Relaxed structures: Cu2ZnGeTe4

In Cu2ZnGeTe4, one Zn atom in 5 was replaced by Be, Nb or Rh. All runs used one cell of 40 atoms, in which the atoms and the lattice relaxed.

Cu2ZnGeTe4 (I-42m), relaxed in r2SCAN+SOC (our DFT code):
{"group": "I-42m", "cell": {"a": 6.031, "c": 11.991}, "sites": [["Cu", "4d", 0, 0.5, 0.25], ["Ge", "2b", 0, 0, 0.5], ["Te", "8i", 0.2498, 0.2498, 0.6327], ["Zn", "2a", 0, 0, 0]]}

Cu2ZnGeTe4 (I-42m), relaxed in WC (SIESTA):
{"group": "I-42m", "cell": {"a": 6.025, "c": 11.9}, "sites": [["Cu", "4d", 0, 0.5, 0.25], ["Ge", "2b", 0, 0, 0.5], ["Te", "8i", 0.247, 0.247, 0.1342], ["Zn", "2a", 0, 0, 0]]}

Be substituting for Zn in Cu2ZnGeTe4 (I-42m), 1 in 5, relaxed in r2SCAN (our DFT code):
{"group": "I-4", "cell": {"a": 13.402, "c": 11.995}, "sites": [["Be", "2a", 0, 0, 0], ["Cu", "2c", 0, 0.5, 0.25], ["Cu", "2d", 0, 0.5, 0.75], ["Cu", "8g", 0.0985, 0.8019, 0.2476], ["Cu", "8g", 0.0993, 0.8022, 0.753], ["Ge", "2b", 0, 0, 0.5], ["Ge", "8g", 0.101, 0.297, 0.9994], ["Te", "8g", 0.0473, 0.1413, 0.1253], ["Te", "8g", 0.0492, 0.6501, 0.8681], ["Te", "8g", 0.0499, 0.1503, 0.6322], ["Te", "8g", 0.0525, 0.6502, 0.366], ["Te", "8g", 0.2482, 0.2498, 0.3655], ["Zn", "8g", 0.0985, 0.3009, 0.4989]]}

Be substituting for Zn in Cu2ZnGeTe4 (I-42m), 1 in 5, relaxed in PBEsol (our DFT code):
{"group": "I-4", "cell": {"a": 13.335, "c": 11.84}, "sites": [["Be", "2a", 0, 0, 0], ["Cu", "2c", 0, 0.5, 0.25], ["Cu", "2d", 0, 0.5, 0.75], ["Cu", "8g", 0.0982, 0.8021, 0.2474], ["Cu", "8g", 0.0994, 0.8021, 0.753], ["Ge", "2b", 0, 0, 0.5], ["Ge", "8g", 0.1011, 0.2969, 0.9995], ["Te", "8g", 0.0469, 0.14, 0.1263], ["Te", "8g", 0.05, 0.6498, 0.8668], ["Te", "8g", 0.0502, 0.1512, 0.6337], ["Te", "8g", 0.0516, 0.6505, 0.3646], ["Te", "8g", 0.2473, 0.2502, 0.364], ["Zn", "8g", 0.0985, 0.301, 0.4989]]}

Be substituting for Zn in Cu2ZnGeTe4 (I-42m), 1 in 5, relaxed in SOGGA (VASP):
{"group": "I-4", "cell": {"a": 13.285, "c": 11.791}, "sites": [["Be", "2a", 0, 0, 0], ["Cu", "2c", 0, 0.5, 0.25], ["Cu", "2d", 0, 0.5, 0.75], ["Cu", "8g", 0.0981, 0.8022, 0.2475], ["Cu", "8g", 0.0996, 0.8021, 0.753], ["Ge", "2b", 0, 0, 0.5], ["Ge", "8g", 0.1012, 0.2968, 0.9996], ["Te", "8g", 0.047, 0.14, 0.1264], ["Te", "8g", 0.0498, 0.6499, 0.8667], ["Te", "8g", 0.05, 0.1513, 0.6337], ["Te", "8g", 0.0518, 0.6505, 0.3645], ["Te", "8g", 0.2473, 0.2503, 0.3639], ["Zn", "8g", 0.0984, 0.3011, 0.499]]}

Be substituting for Zn in Cu2ZnGeTe4 (I-42m), 1 in 5, relaxed in r2SCAN+SOC (our DFT code):
{"group": "I-4", "cell": {"a": 13.413, "c": 11.983}, "sites": [["Be", "2a", 0, 0, 0], ["Cu", "2c", 0, 0.5, 0.25], ["Cu", "2d", 0, 0.5, 0.75], ["Cu", "8g", 0.0985, 0.8019, 0.2477], ["Cu", "8g", 0.0993, 0.8022, 0.7529], ["Ge", "2b", 0, 0, 0.5], ["Ge", "8g", 0.101, 0.297, 0.9994], ["Te", "8g", 0.0472, 0.1413, 0.1254], ["Te", "8g", 0.0492, 0.6502, 0.8679], ["Te", "8g", 0.0499, 0.1503, 0.6323], ["Te", "8g", 0.0525, 0.6501, 0.366], ["Te", "8g", 0.2482, 0.2498, 0.3654], ["Zn", "8g", 0.0985, 0.3009, 0.499]]}

Be substituting for Zn in Cu2ZnGeTe4 (I-42m), 1 in 5, relaxed in HSE06 (VASP):
{"group": "I-4", "cell": {"a": 13.379, "c": 12.064}, "sites": [["Be", "2a", 0, 0, 0], ["Cu", "2c", 0, 0.5, 0.25], ["Cu", "2d", 0, 0.5, 0.75], ["Cu", "8g", 0.098, 0.8022, 0.2476], ["Cu", "8g", 0.0995, 0.8024, 0.7528], ["Ge", "2b", 0, 0, 0.5], ["Ge", "8g", 0.101, 0.2963, 0.9991], ["Te", "8g", 0.0471, 0.6509, 0.8696], ["Te", "8g", 0.0478, 0.1423, 0.1227], ["Te", "8g", 0.0492, 0.1484, 0.6303], ["Te", "8g", 0.0555, 0.6492, 0.3678], ["Te", "8g", 0.2496, 0.7499, 0.6327], ["Zn", "8g", 0.0981, 0.3013, 0.4989]]}

Nb substituting for Zn in Cu2ZnGeTe4 (I-42m), 1 in 5, relaxed in r2SCAN (our DFT code):
{"group": "I-4", "cell": {"a": 13.543, "c": 12.021}, "sites": [["Cu", "2c", 0, 0.5, 0.25], ["Cu", "2d", 0, 0.5, 0.75], ["Cu", "8g", 0.0977, 0.7965, 0.7479], ["Cu", "8g", 0.1022, 0.7998, 0.2533], ["Ge", "2b", 0, 0, 0.5], ["Ge", "8g", 0.101, 0.3026, 0.0007], ["Nb", "2a", 0, 0, 0], ["Te", "8g", 0.0465, 0.6506, 0.3669], ["Te", "8g", 0.0497, 0.1469, 0.1353], ["Te", "8g", 0.05, 0.15, 0.6303], ["Te", "8g", 0.05, 0.6491, 0.8681], ["Te", "8g", 0.2498, 0.7501, 0.1341], ["Zn", "8g", 0.1018, 0.2997, 0.4994]]}

Nb substituting for Zn in Cu2ZnGeTe4 (I-42m), 1 in 5, relaxed in PBEsol (our DFT code):
{"group": "I-4", "cell": {"a": 13.452, "c": 11.896}, "sites": [["Cu", "2c", 0, 0.5, 0.25], ["Cu", "2d", 0, 0.5, 0.75], ["Cu", "8g", 0.098, 0.7962, 0.7474], ["Cu", "8g", 0.1015, 0.8001, 0.2533], ["Ge", "2b", 0, 0, 0.5], ["Ge", "8g", 0.101, 0.3023, 0.0013], ["Nb", "2a", 0, 0, 0], ["Te", "8g", 0.0454, 0.6509, 0.3657], ["Te", "8g", 0.0499, 0.1459, 0.1368], ["Te", "8g", 0.0501, 0.1507, 0.6316], ["Te", "8g", 0.0506, 0.6489, 0.867], ["Te", "8g", 0.249, 0.7496, 0.1352], ["Zn", "8g", 0.102, 0.2997, 0.4997]]}

Nb substituting for Zn in Cu2ZnGeTe4 (I-42m), 1 in 5, relaxed in SOGGA (VASP):
{"group": "I-4", "cell": {"a": 13.396, "c": 11.841}, "sites": [["Cu", "2c", 0, 0.5, 0.25], ["Cu", "2d", 0, 0.5, 0.75], ["Cu", "8g", 0.0981, 0.7963, 0.7475], ["Cu", "8g", 0.1013, 0.8002, 0.2531], ["Ge", "2b", 0, 0, 0.5], ["Ge", "8g", 0.1011, 0.3024, 0.0015], ["Nb", "2a", 0, 0, 0], ["Te", "8g", 0.0454, 0.651, 0.3656], ["Te", "8g", 0.0501, 0.1506, 0.6317], ["Te", "8g", 0.0501, 0.1463, 0.1369], ["Te", "8g", 0.0504, 0.6489, 0.8671], ["Te", "8g", 0.249, 0.7498, 0.1352], ["Zn", "8g", 0.1021, 0.2996, 0.4998]]}

Nb substituting for Zn in Cu2ZnGeTe4 (I-42m), 1 in 5, relaxed in r2SCAN+SOC (our DFT code):
{"group": "I-4", "cell": {"a": 13.549, "c": 12.029}, "sites": [["Cu", "2c", 0, 0.5, 0.25], ["Cu", "2d", 0, 0.5, 0.75], ["Cu", "8g", 0.0976, 0.7964, 0.7478], ["Cu", "8g", 0.1022, 0.7998, 0.2533], ["Ge", "2b", 0, 0, 0.5], ["Ge", "8g", 0.1009, 0.3026, 0.0009], ["Nb", "2a", 0, 0, 0], ["Te", "8g", 0.0463, 0.6506, 0.3669], ["Te", "8g", 0.0496, 0.1467, 0.1355], ["Te", "8g", 0.0501, 0.1501, 0.6304], ["Te", "8g", 0.0501, 0.649, 0.868], ["Te", "8g", 0.2498, 0.75, 0.1341], ["Zn", "8g", 0.1019, 0.2997, 0.4993]]}

Nb substituting for Zn in Cu2ZnGeTe4 (I-42m), 1 in 5, relaxed in HSE06 (VASP):
{"group": "I-4", "cell": {"a": 13.537, "c": 12.092}, "sites": [["Cu", "2c", 0, 0.5, 0.25], ["Cu", "2d", 0, 0.5, 0.75], ["Cu", "8g", 0.0968, 0.7962, 0.7485], ["Cu", "8g", 0.1035, 0.8, 0.2533], ["Ge", "2b", 0, 0, 0.5], ["Ge", "8g", 0.1009, 0.3018, 0.0007], ["Nb", "2a", 0, 0, 0], ["Te", "8g", 0.0484, 0.6493, 0.8701], ["Te", "8g", 0.049, 0.6502, 0.3682], ["Te", "8g", 0.0492, 0.1471, 0.1328], ["Te", "8g", 0.0495, 0.1483, 0.6286], ["Te", "8g", 0.2487, 0.251, 0.8677], ["Zn", "8g", 0.1012, 0.2999, 0.4989]]}

Rh substituting for Zn in Cu2ZnGeTe4 (I-42m), 1 in 5, relaxed in r2SCAN (our DFT code):
{"group": "I-4", "cell": {"a": 13.455, "c": 11.961}, "sites": [["Cu", "2c", 0, 0.5, 0.25], ["Cu", "2d", 0, 0.5, 0.75], ["Cu", "8g", 0.0983, 0.8008, 0.2485], ["Cu", "8g", 0.1004, 0.8016, 0.7507], ["Ge", "2b", 0, 0, 0.5], ["Ge", "8g", 0.1002, 0.2988, 0.0021], ["Rh", "2a", 0, 0, 0], ["Te", "8g", 0.048, 0.1426, 0.1295], ["Te", "8g", 0.0487, 0.6511, 0.3665], ["Te", "8g", 0.0491, 0.6508, 0.8677], ["Te", "8g", 0.0497, 0.1492, 0.6324], ["Te", "8g", 0.2498, 0.7501, 0.1332], ["Zn", "8g", 0.1007, 0.3007, 0.5002]]}

Rh substituting for Zn in Cu2ZnGeTe4 (I-42m), 1 in 5, relaxed in PBEsol (our DFT code):
{"group": "I-4", "cell": {"a": 13.375, "c": 11.834}, "sites": [["Cu", "2c", 0, 0.5, 0.25], ["Cu", "2d", 0, 0.5, 0.75], ["Cu", "8g", 0.0983, 0.8008, 0.2485], ["Cu", "8g", 0.1005, 0.8015, 0.7506], ["Ge", "2b", 0, 0, 0.5], ["Ge", "8g", 0.1004, 0.2992, 0.0023], ["Rh", "2a", 0, 0, 0], ["Te", "8g", 0.0473, 0.6516, 0.3653], ["Te", "8g", 0.0478, 0.142, 0.1302], ["Te", "8g", 0.0498, 0.6506, 0.8665], ["Te", "8g", 0.05, 0.1499, 0.634], ["Te", "8g", 0.2492, 0.2505, 0.3656], ["Zn", "8g", 0.1009, 0.3004, 0.5008]]}

Rh substituting for Zn in Cu2ZnGeTe4 (I-42m), 1 in 5, relaxed in SOGGA (VASP):
{"group": "I-4", "cell": {"a": 13.321, "c": 11.783}, "sites": [["Cu", "2c", 0, 0.5, 0.25], ["Cu", "2d", 0, 0.5, 0.75], ["Cu", "8g", 0.0984, 0.8007, 0.2487], ["Cu", "8g", 0.1006, 0.8014, 0.7504], ["Ge", "2b", 0, 0, 0.5], ["Ge", "8g", 0.1003, 0.2988, 0.0026], ["Rh", "2a", 0, 0, 0], ["Te", "8g", 0.0476, 0.6515, 0.3653], ["Te", "8g", 0.0478, 0.1418, 0.1305], ["Te", "8g", 0.0496, 0.6507, 0.8664], ["Te", "8g", 0.0499, 0.1498, 0.6341], ["Te", "8g", 0.2494, 0.7495, 0.1341], ["Zn", "8g", 0.1009, 0.3005, 0.5009]]}

Rh substituting for Zn in Cu2ZnGeTe4 (I-42m), 1 in 5, relaxed in r2SCAN+SOC (our DFT code):
{"group": "I-4", "cell": {"a": 13.459, "c": 11.972}, "sites": [["Cu", "2c", 0, 0.5, 0.25], ["Cu", "2d", 0, 0.5, 0.75], ["Cu", "8g", 0.0983, 0.8009, 0.2487], ["Cu", "8g", 0.1004, 0.8015, 0.7507], ["Ge", "2b", 0, 0, 0.5], ["Ge", "8g", 0.1001, 0.2987, 0.0023], ["Rh", "2a", 0, 0, 0], ["Te", "8g", 0.0479, 0.1425, 0.1298], ["Te", "8g", 0.0486, 0.6511, 0.3665], ["Te", "8g", 0.0492, 0.6507, 0.8678], ["Te", "8g", 0.0497, 0.1494, 0.6323], ["Te", "8g", 0.2498, 0.2499, 0.8668], ["Zn", "8g", 0.1009, 0.3007, 0.5001]]}

Rh substituting for Zn in Cu2ZnGeTe4 (I-42m), 1 in 5, relaxed in HSE06 (VASP):
{"group": "I-4", "cell": {"a": 13.364, "c": 12.112}, "sites": [["Cu", "2c", 0, 0.5, 0.25], ["Cu", "2d", 0, 0.5, 0.75], ["Cu", "8g", 0.099, 0.8021, 0.2523], ["Cu", "8g", 0.1012, 0.8004, 0.7476], ["Ge", "2b", 0, 0, 0.5], ["Ge", "8g", 0.0989, 0.2933, 0.0028], ["Rh", "2a", 0, 0, 0], ["Te", "8g", 0.0461, 0.6524, 0.8697], ["Te", "8g", 0.0473, 0.1401, 0.132], ["Te", "8g", 0.0482, 0.1486, 0.628], ["Te", "8g", 0.055, 0.6489, 0.3687], ["Te", "8g", 0.2472, 0.2483, 0.8695], ["Zn", "8g", 0.0993, 0.3036, 0.4982]]}

Rh substituting for Zn in Cu2ZnGeTe4 (I-42m), 1 in 5, relaxed in WC (SIESTA):
{"group": "I-4", "cell": {"a": 13.457, "c": 11.907}, "sites": [["Cu", "2c", 0, 0.5, 0.25], ["Cu", "2d", 0, 0.5, 0.75], ["Cu", "8g", 0.0982, 0.8009, 0.2489], ["Cu", "8g", 0.1003, 0.8013, 0.7503], ["Ge", "2b", 0, 0, 0.5], ["Ge", "8g", 0.1009, 0.3002, 0.0017], ["Rh", "2a", 0, 0, 0], ["Te", "8g", 0.0455, 0.6521, 0.3649], ["Te", "8g", 0.0479, 0.1418, 0.1309], ["Te", "8g", 0.0504, 0.1513, 0.6341], ["Te", "8g", 0.0512, 0.6501, 0.8661], ["Te", "8g", 0.2477, 0.2513, 0.3651], ["Zn", "8g", 0.1011, 0.3003, 0.5011]]}
